Relaxed structures: Ta2Si

The amount of As in Ta2Si was varied, by putting it in place of one Si atom in cells of 48, 24 and 12 atoms. In each cell the atoms and the lattice relaxed.

As substituting for Si in Ta2Si (I4/mcm), 6.25% As, relaxed in r2SCAN (our DFT code):
{"group": "I422", "cell": {"a": 12.33, "c": 10.136}, "sites": [["As", "2a", 0, 0, 0], ["Si", "2b", 0, 0, 0.5], ["Si", "4c", 0, 0.5, 0], ["Si", "4d", 0, 0.5, 0.25], ["Si", "4e", 0, 0, 0.2561], ["Si", "8g", 0.2496, 0.2496, 0], ["Si", "8j", 0.2497, 0.2503, 0.25], ["Ta", "16k", 0.0816, 0.3318, 0.1251], ["Ta", "16k", 0.0821, 0.1687, 0.3756], ["Ta", "16k", 0.0823, 0.3319, 0.625], ["Ta", "16k", 0.0826, 0.1688, 0.8727]]}

As substituting for Si in Ta2Si (I4/mcm), 6.25% As, relaxed in PBEsol (our DFT code):
{"group": "I422", "cell": {"a": 12.261, "c": 10.124}, "sites": [["As", "2a", 0, 0, 0], ["Si", "2b", 0, 0, 0.5], ["Si", "4c", 0, 0.5, 0], ["Si", "4d", 0, 0.5, 0.25], ["Si", "4e", 0, 0, 0.2558], ["Si", "8g", 0.2496, 0.2496, 0], ["Si", "8j", 0.2497, 0.2503, 0.25], ["Ta", "16k", 0.0814, 0.3316, 0.1251], ["Ta", "16k", 0.0818, 0.1689, 0.3756], ["Ta", "16k", 0.0821, 0.3317, 0.625], ["Ta", "16k", 0.0823, 0.169, 0.8729]]}

As substituting for Si in Ta2Si (I4/mcm), 12.5% As, relaxed in r2SCAN (our DFT code):
{"group": "I422", "cell": {"a": 8.716, "c": 10.165}, "sites": [["As", "2a", 0, 0, 0], ["Si", "2b", 0, 0, 0.5], ["Si", "4c", 0, 0.5, 0], ["Si", "4d", 0, 0.5, 0.25], ["Si", "4e", 0, 0, 0.2564], ["Ta", "16k", 0.0856, 0.2516, 0.1274], ["Ta", "16k", 0.0873, 0.2508, 0.6242]]}

As substituting for Si in Ta2Si (I4/mcm), 12.5% As, relaxed in PBEsol (our DFT code):
{"group": "I422", "cell": {"a": 8.67, "c": 10.144}, "sites": [["As", "2a", 0, 0, 0], ["Si", "2b", 0, 0, 0.5], ["Si", "4c", 0, 0.5, 0], ["Si", "4d", 0, 0.5, 0.25], ["Si", "4e", 0, 0, 0.256], ["Ta", "16k", 0.0861, 0.2514, 0.1272], ["Ta", "16k", 0.0877, 0.2507, 0.6243]]}

As substituting for Si in Ta2Si (I4/mcm), 25% As, relaxed in r2SCAN (our DFT code):
{"group": "P422", "cell": {"a": 6.155, "c": 5.122}, "sites": [["As", "1b", 0, 0, 0.5], ["Si", "1a", 0, 0, 0], ["Si", "1c", 0.5, 0.5, 0], ["Si", "1d", 0.5, 0.5, 0.5], ["Ta", "8p", 0.166, 0.339, 0.2468]]}

As substituting for Si in Ta2Si (I4/mcm), 25% As, relaxed in PBEsol (our DFT code):
{"group": "P422", "cell": {"a": 6.123, "c": 5.108}, "sites": [["As", "1b", 0, 0, 0.5], ["Si", "1a", 0, 0, 0], ["Si", "1c", 0.5, 0.5, 0], ["Si", "1d", 0.5, 0.5, 0.5], ["Ta", "8p", 0.1652, 0.3392, 0.247]]}

As substituting for Si in Ta2Si (I4/mcm), 25% As, relaxed in AM05 (Quantum ESPRESSO):
{"group": "P422", "cell": {"a": 6.121, "c": 5.098}, "sites": [["As", "1b", 0, 0, 0.5], ["Si", "1a", 0, 0, 0], ["Si", "1c", 0.5, 0.5, 0], ["Si", "1d", 0.5, 0.5, 0.5], ["Ta", "8p", 0.1652, 0.3394, 0.247]]}
